Relaxed structures: Ti3V3C2N4

In Ti3V3C2N4, every Ti atom was replaced by Zr, Nb or Hf. Each began in the structure of Ti3V3C2N4, and the atoms and the lattice relaxed within its symmetry.

Ti3V3C2N4 (P3m1), relaxed in PBEsol (our DFT code):
{"group": "P3m1", "cell": {"a": 2.942, "c": 14.415}, "sites": [["C", "1a", 0, 0, 0.7554], ["C", "1b", "1/3", "2/3", 0.4099], ["N", "1a", 0, 0, 0.2461], ["N", "1b", "1/3", "2/3", 0.9196], ["N", "1c", "2/3", "1/3", 0.086], ["N", "1c", "2/3", "1/3", 0.583], ["Ti", "1a", 0, 0, 0.0035], ["Ti", "1a", 0, 0, 0.4951], ["Ti", "1b", "1/3", "2/3", 0.6709], ["V", "1b", "1/3", "2/3", 0.1644], ["V", "1c", "2/3", "1/3", 0.3325], ["V", "1c", "2/3", "1/3", 0.8335]]}

Ti3V3C2N4 (P3m1), relaxed in N12 (VASP):
{"group": "P3m1", "cell": {"a": 2.926, "c": 14.358}, "sites": [["C", "1a", 0, 0, 0.7553], ["C", "1b", "1/3", "2/3", 0.4103], ["N", "1a", 0, 0, 0.2463], ["N", "1b", "1/3", "2/3", 0.9194], ["N", "1c", "2/3", "1/3", 0.0857], ["N", "1c", "2/3", "1/3", 0.5832], ["Ti", "1a", 0, 0, 0.0034], ["Ti", "1a", 0, 0, 0.4951], ["Ti", "1b", "1/3", "2/3", 0.6711], ["V", "1b", "1/3", "2/3", 0.1643], ["V", "1c", "2/3", "1/3", 0.3328], ["V", "1c", "2/3", "1/3", 0.8332]]}

Ti3V3C2N4 (P3m1), relaxed in HSE06 (our DFT code):
{"group": "P3m1", "cell": {"a": 2.939, "c": 14.428}, "sites": [["C", "1a", 0, 0, 0.7552], ["C", "1b", "1/3", "2/3", 0.4103], ["N", "1a", 0, 0, 0.2465], ["N", "1b", "1/3", "2/3", 0.92], ["N", "1c", "2/3", "1/3", 0.0849], ["N", "1c", "2/3", "1/3", 0.5832], ["Ti", "1a", 0, 0, 0.0044], ["Ti", "1a", 0, 0, 0.4941], ["Ti", "1b", "1/3", "2/3", 0.6719], ["V", "1b", "1/3", "2/3", 0.1637], ["V", "1c", "2/3", "1/3", 0.3329], ["V", "1c", "2/3", "1/3", 0.833]]}

Zr3V3C2N4 (P3m1), relaxed in PBEsol (our DFT code):
{"group": "P3m1", "cell": {"a": 3.094, "c": 14.917}, "sites": [["C", "1a", 0, 0, 0.7665], ["C", "1b", "1/3", "2/3", 0.395], ["N", "1a", 0, 0, 0.2431], ["N", "1b", "1/3", "2/3", 0.9191], ["N", "1c", "2/3", "1/3", 0.0957], ["N", "1c", "2/3", "1/3", 0.5808], ["V", "1b", "1/3", "2/3", 0.1704], ["V", "1c", "2/3", "1/3", 0.3229], ["V", "1c", "2/3", "1/3", 0.8377], ["Zr", "1a", 0, 0, 0.0064], ["Zr", "1a", 0, 0, 0.4872], ["Zr", "1b", "1/3", "2/3", 0.6752]]}

Zr3V3C2N4 (P3m1), relaxed in N12 (VASP):
{"group": "P3m1", "cell": {"a": 3.086, "c": 14.822}, "sites": [["C", "1a", 0, 0, 0.7668], ["C", "1b", "1/3", "2/3", 0.3946], ["N", "1a", 0, 0, 0.2432], ["N", "1b", "1/3", "2/3", 0.9194], ["N", "1c", "2/3", "1/3", 0.0954], ["N", "1c", "2/3", "1/3", 0.5805], ["V", "1b", "1/3", "2/3", 0.1716], ["V", "1c", "2/3", "1/3", 0.3225], ["V", "1c", "2/3", "1/3", 0.8375], ["Zr", "1a", 0, 0, 0.0063], ["Zr", "1a", 0, 0, 0.4865], ["Zr", "1b", "1/3", "2/3", 0.6758]]}

Zr3V3C2N4 (P3m1), relaxed in HSE06 (our DFT code):
{"group": "P3m1", "cell": {"a": 3.103, "c": 14.879}, "sites": [["C", "1a", 0, 0, 0.7664], ["C", "1b", "1/3", "2/3", 0.3951], ["N", "1a", 0, 0, 0.2437], ["N", "1b", "1/3", "2/3", 0.9199], ["N", "1c", "2/3", "1/3", 0.0944], ["N", "1c", "2/3", "1/3", 0.5805], ["V", "1b", "1/3", "2/3", 0.1717], ["V", "1c", "2/3", "1/3", 0.322], ["V", "1c", "2/3", "1/3", 0.8374], ["Zr", "1a", 0, 0, 0.006], ["Zr", "1a", 0, 0, 0.4865], ["Zr", "1b", "1/3", "2/3", 0.6764]]}

Nb3V3C2N4 (P3m1), relaxed in PBEsol (our DFT code):
{"group": "P3m1", "cell": {"a": 3.025, "c": 14.693}, "sites": [["C", "1a", 0, 0, 0.7622], ["C", "1b", "1/3", "2/3", 0.4009], ["N", "1a", 0, 0, 0.2448], ["N", "1b", "1/3", "2/3", 0.9211], ["N", "1c", "2/3", "1/3", 0.0947], ["N", "1c", "2/3", "1/3", 0.5817], ["Nb", "1a", 0, 0, 0.0089], ["Nb", "1a", 0, 0, 0.4867], ["Nb", "1b", "1/3", "2/3", 0.6755], ["V", "1b", "1/3", "2/3", 0.1623], ["V", "1c", "2/3", "1/3", 0.3311], ["V", "1c", "2/3", "1/3", 0.8301]]}

Nb3V3C2N4 (P3m1), relaxed in N12 (VASP):
{"group": "P3m1", "cell": {"a": 3.014, "c": 14.615}, "sites": [["C", "1a", 0, 0, 0.7621], ["C", "1b", "1/3", "2/3", 0.4008], ["N", "1a", 0, 0, 0.2449], ["N", "1b", "1/3", "2/3", 0.9214], ["N", "1c", "2/3", "1/3", 0.0943], ["N", "1c", "2/3", "1/3", 0.5816], ["Nb", "1a", 0, 0, 0.0088], ["Nb", "1a", 0, 0, 0.4862], ["Nb", "1b", "1/3", "2/3", 0.6759], ["V", "1b", "1/3", "2/3", 0.163], ["V", "1c", "2/3", "1/3", 0.3311], ["V", "1c", "2/3", "1/3", 0.83]]}

Nb3V3C2N4 (P3m1), relaxed in HSE06 (our DFT code):
{"group": "P3m1", "cell": {"a": 3.026, "c": 14.676}, "sites": [["C", "1a", 0, 0, 0.7623], ["C", "1b", "1/3", "2/3", 0.4007], ["N", "1a", 0, 0, 0.2451], ["N", "1b", "1/3", "2/3", 0.922], ["N", "1c", "2/3", "1/3", 0.0943], ["N", "1c", "2/3", "1/3", 0.5818], ["Nb", "1a", 0, 0, 0.0104], ["Nb", "1a", 0, 0, 0.4854], ["Nb", "1b", "1/3", "2/3", 0.6767], ["V", "1b", "1/3", "2/3", 0.1605], ["V", "1c", "2/3", "1/3", 0.3313], ["V", "1c", "2/3", "1/3", 0.8294]]}

Hf3V3C2N4 (P3m1), relaxed in PBEsol (our DFT code):
{"group": "P3m1", "cell": {"a": 3.083, "c": 14.79}, "sites": [["C", "1a", 0, 0, 0.764], ["C", "1b", "1/3", "2/3", 0.3977], ["Hf", "1a", 0, 0, 0.0057], ["Hf", "1a", 0, 0, 0.4876], ["Hf", "1b", "1/3", "2/3", 0.6752], ["N", "1a", 0, 0, 0.2433], ["N", "1b", "1/3", "2/3", 0.9206], ["N", "1c", "2/3", "1/3", 0.093], ["N", "1c", "2/3", "1/3", 0.5806], ["V", "1b", "1/3", "2/3", 0.1724], ["V", "1c", "2/3", "1/3", 0.3233], ["V", "1c", "2/3", "1/3", 0.8367]]}

Hf3V3C2N4 (P3m1), relaxed in N12 (VASP):
{"group": "P3m1", "cell": {"a": 3.068, "c": 14.68}, "sites": [["C", "1a", 0, 0, 0.7638], ["C", "1b", "1/3", "2/3", 0.3979], ["Hf", "1a", 0, 0, 0.0054], ["Hf", "1a", 0, 0, 0.4875], ["Hf", "1b", "1/3", "2/3", 0.6755], ["N", "1a", 0, 0, 0.2434], ["N", "1b", "1/3", "2/3", 0.9212], ["N", "1c", "2/3", "1/3", 0.092], ["N", "1c", "2/3", "1/3", 0.5805], ["V", "1b", "1/3", "2/3", 0.1733], ["V", "1c", "2/3", "1/3", 0.3235], ["V", "1c", "2/3", "1/3", 0.8361]]}

Hf3V3C2N4 (P3m1), relaxed in HSE06 (our DFT code):
{"group": "P3m1", "cell": {"a": 3.1, "c": 14.769}, "sites": [["C", "1a", 0, 0, 0.7641], ["C", "1b", "1/3", "2/3", 0.3976], ["Hf", "1a", 0, 0, 0.005], ["Hf", "1a", 0, 0, 0.4867], ["Hf", "1b", "1/3", "2/3", 0.6766], ["N", "1a", 0, 0, 0.2436], ["N", "1b", "1/3", "2/3", 0.9215], ["N", "1c", "2/3", "1/3", 0.0916], ["N", "1c", "2/3", "1/3", 0.5802], ["V", "1b", "1/3", "2/3", 0.1747], ["V", "1c", "2/3", "1/3", 0.3221], ["V", "1c", "2/3", "1/3", 0.8364]]}

Hf3V3C2N4 (P3m1), held on the lattice of Ti3V3C2N4, relaxed in r2SCAN (our DFT code):
{"group": "P3m1", "cell": {"a": 2.961, "c": 14.523}, "sites": [["C", "1a", 0, 0, 0.7645], ["C", "1b", "1/3", "2/3", 0.3973], ["Hf", "1a", 0, 0, 0.0061], ["Hf", "1a", 0, 0, 0.4879], ["Hf", "1b", "1/3", "2/3", 0.6749], ["N", "1a", 0, 0, 0.2443], ["N", "1b", "1/3", "2/3", 0.9189], ["N", "1c", "2/3", "1/3", 0.0942], ["N", "1c", "2/3", "1/3", 0.581], ["V", "1b", "1/3", "2/3", 0.17], ["V", "1c", "2/3", "1/3", 0.3241], ["V", "1c", "2/3", "1/3", 0.837]]}

Hf3V3C2N4 (P3m1), held on the lattice of Ti3V3C2N4, relaxed in PBEsol (our DFT code):
{"group": "P3m1", "cell": {"a": 2.942, "c": 14.415}, "sites": [["C", "1a", 0, 0, 0.7651], ["C", "1b", "1/3", "2/3", 0.3964], ["Hf", "1a", 0, 0, 0.0061], ["Hf", "1a", 0, 0, 0.4879], ["Hf", "1b", "1/3", "2/3", 0.6745], ["N", "1a", 0, 0, 0.2444], ["N", "1b", "1/3", "2/3", 0.9179], ["N", "1c", "2/3", "1/3", 0.0954], ["N", "1c", "2/3", "1/3", 0.5809], ["V", "1b", "1/3", "2/3", 0.1702], ["V", "1c", "2/3", "1/3", 0.3232], ["V", "1c", "2/3", "1/3", 0.8379]]}

Hf3V3C2N4 (P3m1), held on the lattice of Ti3V3C2N4, relaxed in N12 (VASP):
{"group": "P3m1", "cell": {"a": 2.926, "c": 14.358}, "sites": [["C", "1a", 0, 0, 0.7651], ["C", "1b", "1/3", "2/3", 0.3967], ["Hf", "1a", 0, 0, 0.0059], ["Hf", "1a", 0, 0, 0.4877], ["Hf", "1b", "1/3", "2/3", 0.6751], ["N", "1a", 0, 0, 0.2443], ["N", "1b", "1/3", "2/3", 0.9184], ["N", "1c", "2/3", "1/3", 0.0944], ["N", "1c", "2/3", "1/3", 0.5812], ["V", "1b", "1/3", "2/3", 0.1699], ["V", "1c", "2/3", "1/3", 0.3235], ["V", "1c", "2/3", "1/3", 0.8378]]}

Hf3V3C2N4 (P3m1), held on the lattice of Ti3V3C2N4, relaxed in HSE06 (our DFT code):
{"group": "P3m1", "cell": {"a": 2.94, "c": 14.427}, "sites": [["C", "1a", 0, 0, 0.7656], ["C", "1b", "1/3", "2/3", 0.3959], ["Hf", "1a", 0, 0, 0.0065], ["Hf", "1a", 0, 0, 0.4872], ["Hf", "1b", "1/3", "2/3", 0.6754], ["N", "1a", 0, 0, 0.2445], ["N", "1b", "1/3", "2/3", 0.9182], ["N", "1c", "2/3", "1/3", 0.0953], ["N", "1c", "2/3", "1/3", 0.5809], ["V", "1b", "1/3", "2/3", 0.17], ["V", "1c", "2/3", "1/3", 0.3229], ["V", "1c", "2/3", "1/3", 0.8377]]}
